Relaxed structures: LaBC

In LaBC, one La atom in 8 was replaced by Ca, Ba or Lu. All runs used one cell of 24 atoms, in which the atoms and the lattice relaxed.

LaBC (I4mm), relaxed in rev-vdW-DF2 (CP2K):
{"group": "I4mm", "cell": {"a": 4.034, "c": 6.864}, "sites": [["B", "2a", 0, 0, 0.5964], ["C", "2a", 0, 0, 0.3934], ["La", "2a", 0, 0, 0.0103]]}

Ca substituting for La in LaBC (I4mm), 1 in 8, relaxed in r2SCAN (our DFT code):
{"group": "I4mm", "cell": {"a": 8.111, "c": 13.682}, "sites": [["B", "2a", 0, 0, 0.2097], ["B", "2a", 0, 0, 0.7048], ["B", "4b", 0, 0.5, 0.201], ["B", "8c", 0.2415, 0.2415, 0.4512], ["C", "2a", 0, 0, 0.3108], ["C", "2a", 0, 0, 0.806], ["C", "4b", 0, 0.5, 0.3019], ["C", "8c", 0.2359, 0.2359, 0.0506], ["Ca", "2a", 0, 0, 0.4974], ["La", "2a", 0, 0, 0.0036], ["La", "4b", 0, 0.5, 0.4927], ["La", "8c", 0.2489, 0.2489, 0.2423]]}

Ca substituting for La in LaBC (I4mm), 1 in 8, relaxed in PBEsol (our DFT code):
{"group": "I4mm", "cell": {"a": 7.938, "c": 13.537}, "sites": [["B", "2a", 0, 0, 0.2114], ["B", "2a", 0, 0, 0.7051], ["B", "4b", 0, 0.5, 0.1998], ["B", "8c", 0.2411, 0.2411, 0.4483], ["C", "2a", 0, 0, 0.3146], ["C", "2a", 0, 0, 0.8081], ["C", "4b", 0, 0.5, 0.3027], ["C", "8c", 0.2382, 0.2382, 0.0501], ["Ca", "2a", 0, 0, 0.501], ["La", "2a", 0, 0, 0.0046], ["La", "4b", 0, 0.5, 0.4938], ["La", "8c", 0.2493, 0.2493, 0.2423]]}

Ba substituting for La in LaBC (I4mm), 1 in 8, relaxed in r2SCAN (our DFT code):
{"group": "I4mm", "cell": {"a": 8.197, "c": 13.9}, "sites": [["B", "2a", 0, 0, 0.1808], ["B", "2a", 0, 0, 0.7005], ["B", "4b", 0, 0.5, 0.2091], ["B", "8c", 0.2447, 0.2447, 0.9576], ["Ba", "2a", 0, 0, 0.486], ["C", "2a", 0, 0, 0.2804], ["C", "2a", 0, 0, 0.7997], ["C", "4b", 0, 0.5, 0.3088], ["C", "8c", 0.2349, 0.2349, 0.057], ["La", "2a", 0, 0, 0.9847], ["La", "4b", 0, 0.5, 0.4982], ["La", "8c", 0.2483, 0.2483, 0.2443]]}

Ba substituting for La in LaBC (I4mm), 1 in 8, relaxed in PBEsol (our DFT code):
{"group": "I4mm", "cell": {"a": 8.018, "c": 13.732}, "sites": [["B", "2a", 0, 0, 0.1747], ["B", "2a", 0, 0, 0.6962], ["B", "4b", 0, 0.5, 0.208], ["B", "8c", 0.2457, 0.2457, 0.958], ["Ba", "2a", 0, 0, 0.4841], ["C", "2a", 0, 0, 0.2767], ["C", "2a", 0, 0, 0.7974], ["C", "4b", 0, 0.5, 0.3098], ["C", "8c", 0.2288, 0.2288, 0.0589], ["La", "2a", 0, 0, 0.9813], ["La", "4b", 0, 0.5, 0.0004], ["La", "8c", 0.2477, 0.2477, 0.2464]]}

Lu substituting for La in LaBC (I4mm), 1 in 8, relaxed in r2SCAN (our DFT code):
{"group": "I4mm", "cell": {"a": 8.072, "c": 13.597}, "sites": [["B", "2a", 0, 0, 0.2266], ["B", "2a", 0, 0, 0.7006], ["B", "4b", 0, 0.5, 0.1955], ["B", "8c", 0.242, 0.242, 0.9532], ["C", "2a", 0, 0, 0.3288], ["C", "2a", 0, 0, 0.8022], ["C", "4b", 0, 0.5, 0.2968], ["C", "8c", 0.2215, 0.2215, 0.5503], ["La", "2a", 0, 0, 0.9871], ["La", "4b", 0, 0.5, 0.4881], ["La", "8c", 0.2473, 0.2473, 0.7412], ["Lu", "2a", 0, 0, 0.5152]]}

Lu substituting for La in LaBC (I4mm), 1 in 8, relaxed in PBEsol (our DFT code):
{"group": "I4mm", "cell": {"a": 7.905, "c": 13.45}, "sites": [["B", "2a", 0, 0, 0.2238], ["B", "2a", 0, 0, 0.6976], ["B", "4b", 0, 0.5, 0.1931], ["B", "8c", 0.2441, 0.2441, 0.9524], ["C", "2a", 0, 0, 0.3279], ["C", "2a", 0, 0, 0.8014], ["C", "4b", 0, 0.5, 0.2965], ["C", "8c", 0.2222, 0.2222, 0.5524], ["La", "2a", 0, 0, 0.9892], ["La", "4b", 0, 0.5, 0.4884], ["La", "8c", 0.2478, 0.2478, 0.7431], ["Lu", "2a", 0, 0, 0.5124]]}

Lu substituting for La in LaBC (I4mm), 1 in 8, relaxed in rev-vdW-DF2 (CP2K):
{"group": "I4mm", "cell": {"a": 8.011, "c": 13.566}, "sites": [["B", "2a", 0, 0, 0.2279], ["B", "2a", 0, 0, 0.7002], ["B", "4b", 0, 0.5, 0.1947], ["B", "8c", 0.2439, 0.2439, 0.9519], ["C", "2a", 0, 0, 0.3311], ["C", "2a", 0, 0, 0.8027], ["C", "4b", 0, 0.5, 0.2968], ["C", "8c", 0.2221, 0.2221, 0.5507], ["La", "2a", 0, 0, 0.9885], ["La", "4b", 0, 0.5, 0.4879], ["La", "8c", 0.2476, 0.2476, 0.7415], ["Lu", "2a", 0, 0, 0.5147]]}
